Relaxed structures: BaRuO3

In BaRuO3, one Ru atom in 6 (site 2 of 2) was replaced by Mn or Au. All runs used one cell of 30 atoms, in which the atoms and the lattice relaxed.

Mn substituting for Ru (site 2 of 2) in BaRuO3 (P63/mmc), 1 in 6, spin-polarized, relaxed in PBEsol (doubtful):
30
Lattice="5.6521 0 0 -2.8261 4.8949 0 0 0 13.8988" pbc="T T T"
O 1.401 0.809 1.122
O 4.251 0.809 1.122
O 2.826 3.278 1.122
Ba 0 3.263 1.233
Ru 2.826 1.632 2.219
Ba 0 0 3.483
O 2.826 0.098 3.48
O 1.498 2.398 3.48
O 4.154 2.398 3.48
Ru 2.826 1.632 4.748
Ba 0 3.263 5.757
O 1.397 0.806 5.86
O 4.256 0.806 5.86
O 2.826 3.282 5.86
Ru 0 0 6.972
O 0 1.649 8.107
O -1.398 4.071 8.107
O 1.398 4.071 8.107
Ba 2.826 1.632 8.226
Mn 0 3.263 9.119
Ba 0 0 10.382
O -1.27 2.53 10.363
O 1.27 2.53 10.363
O 0 4.73 10.363
Ru 0 3.263 11.683
Ba 2.826 1.632 12.635
O 0 1.609 12.765
O -1.433 4.09 12.765
O 1.433 4.09 12.765
Ru 0 0 13.885

Mn substituting for Ru (site 2 of 2) in BaRuO3 (P63/mmc), 1 in 6, spin-polarized, relaxed in r2SCAN+rVV10 (doubtful):
30
Lattice="5.6896 0 0 -2.8448 4.9273 0 0 0 13.9845" pbc="T T T"
O 1.42 0.82 1.138
O 4.27 0.82 1.138
O 2.845 3.288 1.138
Ba 0 3.285 1.242
Ru 2.845 1.642 2.198
Ba 0 0 3.505
O 2.845 0.125 3.497
O 1.531 2.401 3.497
O 4.159 2.401 3.497
Ru 2.845 1.642 4.814
Ba 0 3.285 5.777
O 1.4 0.808 5.901
O 4.29 0.808 5.901
O 2.845 3.311 5.901
Ru 0 0 7.012
O 0 1.669 8.159
O -1.399 4.093 8.159
O 1.399 4.093 8.159
Ba 2.845 1.642 8.284
Mn 0 3.285 9.165
O -1.268 2.553 10.427
O 1.268 2.553 10.427
O 0 4.749 10.427
Ba 0 0 10.451
Ru 0 3.285 11.768
Ba 2.845 1.642 12.694
O 0 1.63 12.84
O -1.433 4.112 12.84
O 1.433 4.112 12.84
Ru 0 0 13.964

Au substituting for Ru (site 2 of 2) in BaRuO3 (P63/mmc), 1 in 6, relaxed in r2SCAN:
30
Lattice="5.6751 0 -0.0001 -2.8376 5.0227 0.1619 -0.0002 0.486 14.4552" pbc="T T T"
Ru -0.015 0.172 0.079
O 1.389 0.973 1.228
O 4.254 0.973 1.227
Ba -0.015 3.481 1.43
O 2.822 3.529 1.375
Ru 2.822 1.772 2.377
O 2.822 0.201 3.62
O 1.495 2.489 3.662
O 4.149 2.489 3.661
Ba 2.823 5.094 3.716
Ru 2.823 1.73 4.945
Ba -0.015 3.382 5.894
O 2.823 3.456 5.914
O 1.393 0.934 6.071
O 4.254 0.933 6.069
Ru 2.823 5.009 7.242
O -1.43 3.882 8.095
O 1.399 3.881 8.095
O -0.016 1.15 8.517
Ba 2.822 1.756 8.488
Au -0.015 3.717 9.544
Ba -0.014 0.664 11.103
O -1.294 3.365 11.105
O 1.266 3.365 11.106
O 2.822 0.698 11.259
Ru -0.015 4.109 12.42
Ba 2.822 2.357 13.337
O -0.015 2.318 13.434
O -1.459 4.846 13.596
O 1.428 4.847 13.594

Au substituting for Ru (site 2 of 2) in BaRuO3 (P63/mmc), 1 in 6, relaxed in PBEsol:
30
Lattice="5.6168 0 0.0001 -2.8084 4.9817 0.1711 0.0003 0.5101 14.4103" pbc="T T T"
Ru -0.015 0.164 0.085
O 1.376 0.946 1.233
O 4.21 0.945 1.233
Ba -0.015 3.442 1.42
O 2.794 3.488 1.372
Ru 2.794 1.749 2.365
O 2.794 0.196 3.621
O 1.471 2.468 3.641
O 4.116 2.468 3.64
Ba 2.794 5.052 3.707
Ru 2.794 1.728 4.935
Ba -0.015 3.367 5.865
O 2.794 3.468 5.856
O 1.378 0.961 6.069
O 4.209 0.961 6.069
Ru 2.794 4.982 7.235
O -1.426 3.852 8.04
O 1.396 3.852 8.04
Ba 2.794 1.741 8.445
O -0.015 1.146 8.529
Au -0.015 3.712 9.517
Ba -0.014 0.707 11.086
O -1.287 3.362 11.116
O 1.258 3.362 11.115
O 2.794 0.734 11.214
Ru -0.014 4.109 12.392
Ba 2.794 2.363 13.292
O -0.014 2.333 13.423
O -1.441 4.842 13.564
O 1.412 4.842 13.563

Au substituting for Ru (site 2 of 2) in BaRuO3 (P63/mmc), 1 in 6, relaxed in r2SCAN+rVV10:
30
Lattice="5.6559 -0.0001 0 -2.828 4.9941 0.1499 0.0001 0.4511 14.3886" pbc="T T T"
Ru -0.015 0.162 0.075
O 1.385 0.964 1.218
O 4.24 0.964 1.217
Ba -0.015 3.458 1.422
O 2.813 3.504 1.359
Ru 2.813 1.761 2.365
O 2.813 0.189 3.604
O 1.481 2.481 3.64
O 4.145 2.481 3.64
Ba 2.813 5.068 3.689
Ru 2.813 1.725 4.922
Ba -0.015 3.367 5.857
O 2.813 3.448 5.877
O 1.387 0.935 6.045
O 4.237 0.935 6.047
Ru 2.813 4.985 7.199
O -1.428 3.855 8.05
O 1.398 3.854 8.049
O -0.015 1.149 8.491
Ba 2.815 1.738 8.491
Au -0.015 3.666 9.487
Ba -0.014 0.612 11.047
O -1.299 3.287 11.033
O 1.269 3.287 11.033
O 2.814 0.651 11.196
Ru -0.014 4.034 12.348
Ba 2.813 2.299 13.27
O -0.015 2.258 13.36
O -1.452 4.771 13.518
O 1.422 4.77 13.518
